Relaxed structures: GaSe2

In GaSe2, a fraction x of the Ga atoms was replaced by Al. Every composition used one cell of 12 atoms with 4 of these sites, and the atoms and the lattice relaxed.

GaSe2 (P-1), relaxed in rVV10 (our DFT code):
{"group": "P-1", "cell": {"a": 3.944, "b": 5.173, "c": 8.026, "alpha": 100.49, "beta": 97.23, "gamma": 96.04}, "sites": [["Ga", "2i", 0.214, 0.5034, 0.3324], ["Se", "2i", 0.1666, 0.704, 0.0875], ["Se", "2i", 0.3143, 0.7891, 0.631]]}

GaSe2 (P-1), relaxed in HSE06+D3(BJ) (our DFT code):
{"group": "P-1", "cell": {"a": 3.821, "b": 5.048, "c": 7.778, "alpha": 100.5, "beta": 96.81, "gamma": 96.03}, "sites": [["Ga", "2i", 0.2171, 0.5041, 0.3324], ["Se", "2i", 0.1661, 0.7034, 0.0855], ["Se", "2i", 0.3131, 0.789, 0.6316]]}

GaSe2 (P-1), relaxed in LDA (CP2K):
{"group": "P-1", "cell": {"a": 3.822, "b": 5.179, "c": 7.726, "alpha": 102.1, "beta": 95.55, "gamma": 98.67}, "sites": [["Ga", "2i", 0.2237, 0.5052, 0.3318], ["Se", "2i", 0.1802, 0.7043, 0.089], ["Se", "2i", 0.3294, 0.786, 0.639]]}

AlGa3Se8 (P1), relaxed in rVV10 (our DFT code):
12
Lattice="3.0633 5.3751 0.0462 4.7824 -4.9493 -0.0536 -3.0129 1.5078 -7.7421" pbc="T T T"
Se 1.745 0.045 -7.034
Se 0.885 5.247 -7.047
Al 1.875 -1.401 -5.173
Ga 1.003 3.814 -5.154
Se -0.868 2.13 -4.89
Se 3.07 2.347 -4.906
Se 1.766 -0.402 -2.89
Se 5.682 -0.182 -2.864
Ga 3.821 -1.863 -2.588
Ga 2.957 3.308 -2.564
Se 3.956 -3.31 -0.705
Se 3.104 1.869 -0.682

AlGa3Se8 (P1), relaxed in HSE06+D3(BJ) (our DFT code):
12
Lattice="2.9817 5.2354 0.0652 4.6284 -4.8065 -0.0478 -2.9427 1.4458 -7.5269" pbc="T T T"
Se 1.664 0.047 -6.855
Se 0.841 5.092 -6.845
Al 1.81 -1.363 -5.026
Ga 0.978 3.7 -4.994
Se 2.976 2.269 -4.75
Se -0.832 2.052 -4.747
Se 1.691 -0.387 -2.792
Se 5.492 -0.171 -2.767
Ga 3.685 -1.812 -2.512
Ga 2.86 3.214 -2.477
Se 3.83 -3.211 -0.664
Se 3.011 1.82 -0.629

AlGaSe4 (P1), relaxed in r2SCAN+D3(BJ) (our DFT code) (doubtful):
12
Lattice="2.9666 5.4986 0.0726 4.7033 -5.1041 -0.0826 -2.9492 1.5204 -7.531" pbc="T T T"
Se 1.684 -0.03 -6.862
Se 0.815 5.271 -6.784
Al 1.832 -1.478 -5.054
Al 0.964 3.823 -4.976
Se -0.873 2.22 -4.758
Se 2.962 2.417 -4.763
Se 1.756 -0.489 -2.815
Se 5.591 -0.292 -2.82
Ga 3.759 -1.923 -2.555
Ga 2.891 3.379 -2.477
Se 3.906 -3.354 -0.73
Se 3.037 1.947 -0.652

AlGaSe4 (P1), relaxed in rVV10 (our DFT code):
12
Lattice="3.0339 5.4181 0.0443 4.7871 -5.0169 -0.0567 -3.0046 1.5329 -7.6978" pbc="T T T"
Se 1.746 0.045 -7.007
Se 0.87 5.262 -6.956
Al 1.871 -1.409 -5.156
Al 0.995 3.809 -5.105
Se -0.879 2.179 -4.887
Se 3.032 2.38 -4.893
Se 1.772 -0.419 -2.87
Se 5.683 -0.218 -2.876
Ga 3.818 -1.888 -2.587
Ga 2.942 3.33 -2.537
Se 3.962 -3.342 -0.719
Se 3.086 1.875 -0.669

AlGaSe4 (P1), relaxed in HSE06+D3(BJ) (our DFT code):
12
Lattice="2.9695 5.2723 0.0654 4.6238 -4.8489 -0.0587 -2.927 1.4535 -7.4863" pbc="T T T"
Se 1.667 0.046 -6.834
Se 0.839 5.107 -6.772
Al 1.807 -1.371 -5.014
Al 0.98 3.689 -4.951
Se -0.832 2.077 -4.741
Se 2.965 2.289 -4.737
Se 1.695 -0.399 -2.781
Se 5.492 -0.187 -2.778
Ga 3.686 -1.826 -2.518
Ga 2.859 3.235 -2.456
Se 3.833 -3.229 -0.679
Se 3.006 1.831 -0.616

AlGaSe4 (P1), relaxed in LDA (CP2K):
12
Lattice="2.8356 5.301 0.0134 4.7654 -5.067 0.0431 -3.0269 1.6581 -7.4599" pbc="T T T"
Se 1.669 0.085 -6.73
Se 0.704 5.269 -6.745
Al 0.873 3.813 -4.955
Al 1.838 -1.371 -4.94
Se -0.983 2.232 -4.783
Se 2.818 2.349 -4.755
Se 1.755 -0.442 -2.684
Se 5.556 -0.325 -2.656
Ga 2.74 3.253 -2.454
Ga 3.704 -1.931 -2.439
Se 3.869 -3.381 -0.632
Se 2.904 1.803 -0.647

Al3GaSe8 (P1), relaxed in rVV10 (our DFT code):
12
Lattice="3.0082 5.4626 0.0393 4.7894 -5.0807 -0.0625 -2.9898 1.5564 -7.6486" pbc="T T T"
Se 1.744 0.044 -6.978
Se 0.849 5.3 -6.901
Al 1.872 -1.426 -5.143
Al 0.987 3.837 -5.065
Se 3.016 2.4 -4.878
Se -0.889 2.217 -4.832
Se 1.798 -0.451 -2.845
Se 5.683 -0.263 -2.844
Al 3.819 -1.883 -2.599
Ga 2.938 3.332 -2.522
Se 3.961 -3.357 -0.771
Se 3.067 1.879 -0.655

Al3GaSe8 (P1), relaxed in HSE06+D3(BJ) (our DFT code):
12
Lattice="2.9582 5.3112 0.0621 4.6187 -4.8914 -0.0721 -2.9051 1.4624 -7.4401" pbc="T T T"
Se 1.67 0.043 -6.815
Se 0.839 5.134 -6.724
Al 1.808 -1.387 -5.005
Al 0.981 3.709 -4.915
Se -0.83 2.1 -4.695
Se 2.963 2.305 -4.724
Se 1.711 -0.418 -2.764
Se 5.497 -0.21 -2.757
Al 3.69 -1.815 -2.528
Ga 2.868 3.241 -2.445
Se 3.834 -3.246 -0.721
Se 3.001 1.837 -0.608

AlSe2 (P-1), relaxed in rVV10 (our DFT code):
{"group": "P-1", "cell": {"a": 3.894, "b": 5.397, "c": 7.871, "alpha": 101.04, "beta": 97.54, "gamma": 96.9}, "sites": [["Al", "2i", 0.2098, 0.4994, 0.3337], ["Se", "2i", 0.1658, 0.6994, 0.0932], ["Se", "2i", 0.3266, 0.7767, 0.6334]]}

AlSe2 (P-1), relaxed in HSE06+D3(BJ) (our DFT code):
{"group": "P-1", "cell": {"a": 3.787, "b": 5.212, "c": 7.645, "alpha": 100.62, "beta": 97.73, "gamma": 95.98}, "sites": [["Al", "2i", 0.21, 0.4996, 0.3337], ["Se", "2i", 0.1607, 0.7013, 0.0888], ["Se", "2i", 0.3206, 0.7819, 0.6332]]}

AlSe2 (P-1), relaxed in LDA (CP2K):
{"group": "P-1", "cell": {"a": 3.787, "b": 5.368, "c": 7.625, "alpha": 102.29, "beta": 96.33, "gamma": 98.85}, "sites": [["Al", "2i", 0.2162, 0.5008, 0.3332], ["Se", "2i", 0.1761, 0.7003, 0.0937], ["Se", "2i", 0.3387, 0.7779, 0.6398]]}
